Relaxed structures: CuZnO2

One point defect at a time was put into CuZnO2: O vacancy (site 1 of 6); Zn-on-Cu antisite (site 3 of 3). The perfect cell has 48 atoms. Its lattice was held, and the atoms relaxed.

CuZnO2 (P3m1), relaxed in r2SCAN:
{"group": "P3m1", "cell": {"a": 3.19, "c": 15.685}, "sites": [["Cu", "1b", "1/3", "2/3", 0.0014], ["Cu", "1b", "1/3", "2/3", 0.6662], ["Cu", "1c", "2/3", "1/3", 0.5015], ["O", "1b", "1/3", "2/3", 0.2078], ["O", "1b", "1/3", "2/3", 0.5408], ["O", "1b", "1/3", "2/3", 0.8715], ["O", "1c", "2/3", "1/3", 0.0392], ["O", "1c", "2/3", "1/3", 0.3747], ["O", "1c", "2/3", "1/3", 0.7043], ["Zn", "1b", "1/3", "2/3", 0.3342], ["Zn", "1c", "2/3", "1/3", 0.1655], ["Zn", "1c", "2/3", "1/3", 0.8323]]}

CuZnO2 (P3m1), relaxed in r2SCAN+D3(BJ):
{"group": "P3m1", "cell": {"a": 3.179, "c": 15.628}, "sites": [["Cu", "1b", "1/3", "2/3", 0.0012], ["Cu", "1b", "1/3", "2/3", 0.6661], ["Cu", "1c", "2/3", "1/3", 0.5015], ["O", "1b", "1/3", "2/3", 0.2079], ["O", "1b", "1/3", "2/3", 0.5408], ["O", "1b", "1/3", "2/3", 0.8716], ["O", "1c", "2/3", "1/3", 0.0392], ["O", "1c", "2/3", "1/3", 0.3748], ["O", "1c", "2/3", "1/3", 0.7044], ["Zn", "1b", "1/3", "2/3", 0.3342], ["Zn", "1c", "2/3", "1/3", 0.1654], ["Zn", "1c", "2/3", "1/3", 0.8322]]}

A neutral O vacancy (site 1 of 6) in CuZnO2 (P3m1), 48-atom cell, relaxed in r2SCAN:
{"group": "P3m1", "cell": {"a": 6.38, "c": 15.685}, "sites": [["Cu", "1a", 0, 0, 0.4925], ["Cu", "1b", "1/3", "2/3", 0.3383], ["Cu", "1b", "1/3", "2/3", 0.9967], ["Cu", "3d", 0.0033, 0.5017, 0.5032], ["Cu", "3d", 0.3422, 0.1711, 0.9936], ["Cu", "3d", 0.3924, 0.1962, 0.3441], ["O", "1a", 0, 0, 0.6242], ["O", "1a", 0, 0, 0.965], ["O", "1b", "1/3", "2/3", 0.1259], ["O", "1b", "1/3", "2/3", 0.4589], ["O", "1b", "1/3", "2/3", 0.7925], ["O", "3d", 0.0028, 0.5014, 0.9589], ["O", "3d", 0.0078, 0.5039, 0.2922], ["O", "3d", 0.3307, 0.1654, 0.7932], ["O", "3d", 0.3331, 0.1666, 0.4623], ["O", "3d", 0.3383, 0.1691, 0.1283], ["O", "3d", 0.5005, 0.0011, 0.6285], ["Zn", "1a", 0, 0, 0.1387], ["Zn", "1a", 0, 0, 0.8377], ["Zn", "1b", "1/3", "2/3", 0.6669], ["Zn", "3d", 0, 0.5, 0.8326], ["Zn", "3d", 0.0035, 0.5018, 0.1664], ["Zn", "3d", 0.3286, 0.1643, 0.6666]]}

A neutral O vacancy (site 1 of 6) in CuZnO2 (P3m1), 48-atom cell, relaxed in PBEsol:
{"group": "P3m1", "cell": {"a": 6.36, "c": 15.679}, "sites": [["Cu", "1a", 0, 0, 0.4929], ["Cu", "1b", "1/3", "2/3", 0.3382], ["Cu", "1b", "1/3", "2/3", 0.997], ["Cu", "3d", 0.0035, 0.5017, 0.5028], ["Cu", "3d", 0.3423, 0.1711, 0.9942], ["Cu", "3d", 0.3942, 0.1971, 0.3449], ["O", "1a", 0, 0, 0.6234], ["O", "1a", 0, 0, 0.965], ["O", "1b", "1/3", "2/3", 0.1252], ["O", "1b", "1/3", "2/3", 0.4586], ["O", "1b", "1/3", "2/3", 0.7921], ["O", "3d", 0.0028, 0.5014, 0.9591], ["O", "3d", 0.0076, 0.5038, 0.2922], ["O", "3d", 0.3307, 0.1654, 0.7928], ["O", "3d", 0.3328, 0.1664, 0.4626], ["O", "3d", 0.3391, 0.1695, 0.1275], ["O", "3d", 0.5006, 0.0012, 0.6276], ["Zn", "1a", 0, 0, 0.139], ["Zn", "1a", 0, 0, 0.8381], ["Zn", "1b", "1/3", "2/3", 0.6667], ["Zn", "3d", 0.0036, 0.5018, 0.1667], ["Zn", "3d", 0.3287, 0.1644, 0.6666], ["Zn", "3d", 0.5, 0.0001, 0.833]]}

A neutral O vacancy (site 1 of 6) in CuZnO2 (P3m1), 48-atom cell, relaxed in r2SCAN+D3(BJ):
{"group": "P3m1", "cell": {"a": 6.357, "c": 15.628}, "sites": [["Cu", "1a", 0, 0, 0.4922], ["Cu", "1b", "1/3", "2/3", 0.3392], ["Cu", "1b", "1/3", "2/3", 0.9962], ["Cu", "3d", 0.0022, 0.5011, 0.5032], ["Cu", "3d", 0.3419, 0.1709, 0.9942], ["Cu", "3d", 0.3903, 0.1952, 0.3431], ["O", "1a", 0, 0, 0.6235], ["O", "1a", 0, 0, 0.9653], ["O", "1b", "1/3", "2/3", 0.1252], ["O", "1b", "1/3", "2/3", 0.4597], ["O", "1b", "1/3", "2/3", 0.7925], ["O", "3d", 0.0024, 0.5012, 0.959], ["O", "3d", 0.0089, 0.5045, 0.2919], ["O", "3d", 0.3304, 0.1652, 0.7932], ["O", "3d", 0.3333, 0.1667, 0.4618], ["O", "3d", 0.3381, 0.169, 0.1286], ["O", "3d", 0.5006, 0.0013, 0.6285], ["Zn", "1a", 0, 0, 0.1409], ["Zn", "1a", 0, 0, 0.8381], ["Zn", "1b", "1/3", "2/3", 0.6668], ["Zn", "3d", 0.0041, 0.5021, 0.1663], ["Zn", "3d", 0.3283, 0.1642, 0.6667], ["Zn", "3d", 0.5001, 0.0001, 0.8327]]}

A neutral Zn-on-Cu antisite (site 3 of 3) in CuZnO2 (P3m1), 48-atom cell, relaxed in r2SCAN:
{"group": "P3m1", "cell": {"a": 6.38, "c": 15.685}, "sites": [["Cu", "1a", 0, 0, 0.9995], ["Cu", "1c", "2/3", "1/3", 0.4999], ["Cu", "3d", 0.0012, 0.5006, 0.9982], ["Cu", "3d", 0.1698, 0.3395, 0.4983], ["Cu", "3d", 0.5027, 0.0055, 0.3337], ["O", "1a", 0, 0, 0.1286], ["O", "1a", 0, 0, 0.4625], ["O", "1a", 0, 0, 0.7916], ["O", "1c", "2/3", "1/3", 0.294], ["O", "1c", "2/3", "1/3", 0.6255], ["O", "1c", "2/3", "1/3", 0.9613], ["O", "3d", 0.0006, 0.5003, 0.1278], ["O", "3d", 0.1662, 0.3325, 0.9606], ["O", "3d", 0.1669, 0.3338, 0.2951], ["O", "3d", 0.1672, 0.3344, 0.6258], ["O", "3d", 0.5002, 0.0003, 0.7927], ["O", "3d", 0.5009, 0.0019, 0.4585], ["Zn", "1a", 0, 0, 0.3365], ["Zn", "1a", 0, 0, 0.6645], ["Zn", "1c", "2/3", "1/3", 0.1651], ["Zn", "1c", "2/3", "1/3", 0.8351], ["Zn", "3d", 0.0003, 0.5002, 0.6665], ["Zn", "3d", 0.1662, 0.3324, 0.8342], ["Zn", "3d", 0.167, 0.3341, 0.1681]]}

A neutral Zn-on-Cu antisite (site 3 of 3) in CuZnO2 (P3m1), 48-atom cell, relaxed in PBEsol:
{"group": "P3m1", "cell": {"a": 6.36, "c": 15.679}, "sites": [["Cu", "1a", 0, 0, 0.9998], ["Cu", "1c", "2/3", "1/3", 0.4998], ["Cu", "3d", 0.001, 0.5005, 0.9986], ["Cu", "3d", 0.1698, 0.3395, 0.4984], ["Cu", "3d", 0.5027, 0.0054, 0.3342], ["O", "1a", 0, 0, 0.1279], ["O", "1a", 0, 0, 0.4622], ["O", "1a", 0, 0, 0.7915], ["O", "1c", "2/3", "1/3", 0.2941], ["O", "1c", "2/3", "1/3", 0.6249], ["O", "1c", "2/3", "1/3", 0.9614], ["O", "3d", 0.0004, 0.5002, 0.127], ["O", "3d", 0.1663, 0.3325, 0.961], ["O", "3d", 0.1672, 0.3344, 0.6251], ["O", "3d", 0.1674, 0.3349, 0.2948], ["O", "3d", 0.5001, 0.0002, 0.7925], ["O", "3d", 0.5009, 0.0018, 0.4583], ["Zn", "1a", 0, 0, 0.3365], ["Zn", "1a", 0, 0, 0.6647], ["Zn", "1c", "2/3", "1/3", 0.1658], ["Zn", "1c", "2/3", "1/3", 0.8355], ["Zn", "3d", 0.0003, 0.5002, 0.6666], ["Zn", "3d", 0.1662, 0.3324, 0.8348], ["Zn", "3d", 0.1671, 0.3342, 0.1683]]}

A neutral Zn-on-Cu antisite (site 3 of 3) in CuZnO2 (P3m1), 48-atom cell, relaxed in r2SCAN+D3(BJ):
{"group": "P3m1", "cell": {"a": 6.357, "c": 15.628}, "sites": [["Cu", "1a", 0, 0, 0.9997], ["Cu", "1c", "2/3", "1/3", 0.4998], ["Cu", "3d", 0.0015, 0.5008, 0.9984], ["Cu", "3d", 0.1699, 0.3397, 0.4983], ["Cu", "3d", 0.5028, 0.0056, 0.3337], ["O", "1a", 0, 0, 0.1285], ["O", "1a", 0, 0, 0.4627], ["O", "1a", 0, 0, 0.7915], ["O", "1c", "2/3", "1/3", 0.2936], ["O", "1c", "2/3", "1/3", 0.6254], ["O", "1c", "2/3", "1/3", 0.9615], ["O", "3d", 0.0008, 0.5004, 0.1276], ["O", "3d", 0.1662, 0.3324, 0.9605], ["O", "3d", 0.1668, 0.3337, 0.2951], ["O", "3d", 0.1672, 0.3345, 0.6257], ["O", "3d", 0.5002, 0.0005, 0.7927], ["O", "3d", 0.5009, 0.0019, 0.4584], ["Zn", "1a", 0, 0, 0.3368], ["Zn", "1a", 0, 0, 0.6644], ["Zn", "1c", "2/3", "1/3", 0.165], ["Zn", "1c", "2/3", "1/3", 0.8354], ["Zn", "3d", 0.0002, 0.5001, 0.6665], ["Zn", "3d", 0.1662, 0.3323, 0.8342], ["Zn", "3d", 0.167, 0.334, 0.1683]]}
